Magnetic moments of CrFe3P2 (Pm)

The starting structure is that of MnFe3P2 (Pm), with Mn replaced by Cr.

Method
VASP relaxed the atoms and the lattice in PBE, with PBE PAW potentials (P, Cr_pv, Fe_pv), a 520 eV cutoff, Gaussian smearing of 0.1 eV and 5×8×3 k-points along the computed cell's own vectors. The spins are collinear and spin–orbit coupling is left out, so no moment has an orbital part. An atom's moment is the part within a sphere round it, so the atoms' moments needn't add up to the cell's. In a test, such moments on V to Ni lay typically 0.2 to 0.4 μB from measured ordered moments. In a test, a search of spin orders like the one below ended with antiparallel spins for three in four known antiferromagnets, and with parallel ones for seven in eight ferromagnets.

Computing times, on virtual CPUs of a shared server
Method | k-points | Work | Runs | Total CPU time
PBE (VASP) | 5×8×3 | 1 cell of 18 atoms, relaxed | 9 | 18 h
A total includes any relaxation, mostly from another method's geometry, and further runs for band edges, spin states, other properties or references, whose cells and meshes can differ.

The PBE formation energy is against the pure elements, each relaxed by the same method, and has no fitted corrections. In a test on known compounds, such values lay typically 0.05 eV per atom from measured enthalpies, and over 0.18 in one case of ten. It doesn't show whether the crystal is stable against other compounds.

Results
Property | Method and value
Net spin moment of the 18-atom cell | PBE gives 2.62 μB
Formation energy | PBE gives −0.504 eV/atom
Volume | PBE gives 11.07 Å³ per atom

In PBE the state given has antiparallel spins that don't cancel, and no gap or one of under 0.1 eV. Its spins started with sizes of 3 μB on Cr and 3 μB on some of the Fe. The crystal was first relaxed from a start with parallel spins, and two other patterns of signs were then tried at that geometry. The lower lay 25 meV per atom of Cr or Fe below the first state, so it was relaxed in its turn and is the one given. The first had antiparallel spins that don't cancel, with a net moment of 6.72 μB for this cell. An order that wasn't tried may lie lower. The relaxation kept the symmetry of the atoms and their starting spins. Any distortions of under 0.02 Å were then averaged out.

Structure
The crystal is monoclinic (Pm). Its 18-atom cell in extended XYZ format, in Å:
18
Lattice="5.7651 0 0.0186 0 3.4965 0 0.0062 0 9.8895" pbc="T T T"
P 0.006 0 6.603
P 2.901 0 1.685
P 2.869 0 8.234
P 0.007 0 3.266
P 5.756 1.748 0.061
P 2.839 1.748 4.935
Cr 2.371 1.748 9.885
Cr 5.211 1.748 4.987
Cr 4.577 1.748 7.896
Fe 1.752 1.748 2.948
Fe 1.689 1.748 6.917
Fe 4.65 1.748 2.036
Fe 4.295 0 0.027
Fe 1.402 0 4.935
Fe 3.602 0 6.21
Fe 0.763 0 1.254
Fe 0.74 0 8.633
Fe 3.629 0 3.709

Spin moments in μB, in the same order of atoms:
PBE: 0.00 −0.02 0.00 −0.02 0.00 −0.02 1.82 1.94 −2.00 1.53 −1.64 1.50 0.15 0.22 −0.20 −0.30 −0.17 −0.18